Relaxed structures: MgRhZn

In MgRhZn, a fraction x of the Mg atoms was replaced by Li. Every composition used one cell of 12 atoms with 4 of these sites, and the atoms and the lattice relaxed.

MgRhZn (Pm), relaxed in r2SCAN:
{"group": "Pm", "cell": {"a": 3.095, "b": 4.267, "c": 6.804, "beta": 103.15}, "sites": [["Mg", "1a", 0.0008, 0, 0.0016], ["Mg", "1b", 0.1984, 0.5, 0.3973], ["Rh", "1a", 0.3329, 0, 0.6648], ["Rh", "1b", 0.534, 0.5, 0.0683], ["Zn", "1a", 0.6718, 0, 0.344], ["Zn", "1b", 0.8731, 0.5, 0.746]]}

MgRhZn (Pm), relaxed in PBEsol:
{"group": "Pm", "cell": {"a": 3.068, "b": 4.262, "c": 6.799, "beta": 103.04}, "sites": [["Mg", "1a", 0.0002, 0, 0.0003], ["Mg", "1b", 0.1994, 0.5, 0.3992], ["Rh", "1a", 0.3322, 0, 0.6635], ["Rh", "1b", 0.5346, 0.5, 0.0695], ["Zn", "1a", 0.6709, 0, 0.3422], ["Zn", "1b", 0.8737, 0.5, 0.7473]]}

LiMg3Rh4Zn4 (Cm), relaxed in PBEsol:
{"group": "Cm", "cell": {"a": 6.057, "b": 8.457, "c": 6.756, "beta": 102.92}, "sites": [["Li", "2a", 0.0016, 0, 0.0045], ["Mg", "2a", 0.4998, 0, 0.0009], ["Mg", "4b", 0.3988, 0.2421, 0.5955], ["Rh", "2a", 0.3338, 0.5, 0.3372], ["Rh", "2a", 0.336, 0, 0.3387], ["Rh", "4b", 0.2313, 0.2501, 0.9256], ["Zn", "2a", 0.1489, 0, 0.6715], ["Zn", "2a", 0.1862, 0.5, 0.671], ["Zn", "4b", 0.0612, 0.2432, 0.2449]]}

LiMgRh2Zn2 (P1), relaxed in PBEsol:
12
Lattice="4.2071 2.9702 0.0098 -4.2064 2.9691 -0.0012 0.0084 -1.4756 6.5638" pbc="T T T"
Mg 0.015 2.96 0.008
Li 4.176 2.977 0.028
Zn 2.143 3.023 1.643
Zn -2.152 2.925 1.666
Rh 0.03 1.488 2.238
Rh -0.042 4.459 2.211
Li -2.03 1.491 3.888
Mg 2.069 1.492 3.93
Zn 0.029 -0.094 4.378
Zn 0.019 3.065 4.374
Rh -2.096 2.946 6.095
Rh 2.097 3.017 6.07

Li3MgRh4Zn4 (Cm), relaxed in PBEsol:
{"group": "Cm", "cell": {"a": 5.829, "b": 8.363, "c": 6.678, "beta": 102.41}, "sites": [["Li", "2a", 0.1462, 0.5, 0.5864], ["Li", "4b", 0.2507, 0.2453, 0.003], ["Mg", "2a", 0.151, 0, 0.5954], ["Rh", "2a", 0.4719, 0.5, 0.9251], ["Rh", "2a", 0.4919, 0, 0.9205], ["Rh", "4b", 0.084, 0.2462, 0.34], ["Zn", "2a", 0.3051, 0.5, 0.251], ["Zn", "2a", 0.3172, 0, 0.2416], ["Zn", "4b", 0.4182, 0.2512, 0.675]]}

LiRhZn (Pm), relaxed in r2SCAN:
{"group": "Pm", "cell": {"a": 2.903, "b": 4.134, "c": 6.658, "beta": 102.56}, "sites": [["Li", "1a", 0.9994, 0, 0.999], ["Li", "1b", 0.2039, 0.5, 0.4079], ["Rh", "1a", 0.3295, 0, 0.6584], ["Rh", "1b", 0.5385, 0.5, 0.0777], ["Zn", "1a", 0.6652, 0, 0.3302], ["Zn", "1b", 0.8744, 0.5, 0.7487]]}

LiRhZn (Pm), relaxed in PBEsol:
{"group": "Pm", "cell": {"a": 2.811, "b": 4.163, "c": 6.732, "beta": 102.04}, "sites": [["Li", "1a", 0.9963, 0, 0.9931], ["Li", "1b", 0.2074, 0.5, 0.4149], ["Rh", "1a", 0.3275, 0, 0.6541], ["Rh", "1b", 0.5407, 0.5, 0.0821], ["Zn", "1a", 0.6627, 0, 0.3254], ["Zn", "1b", 0.8764, 0.5, 0.7525]]}
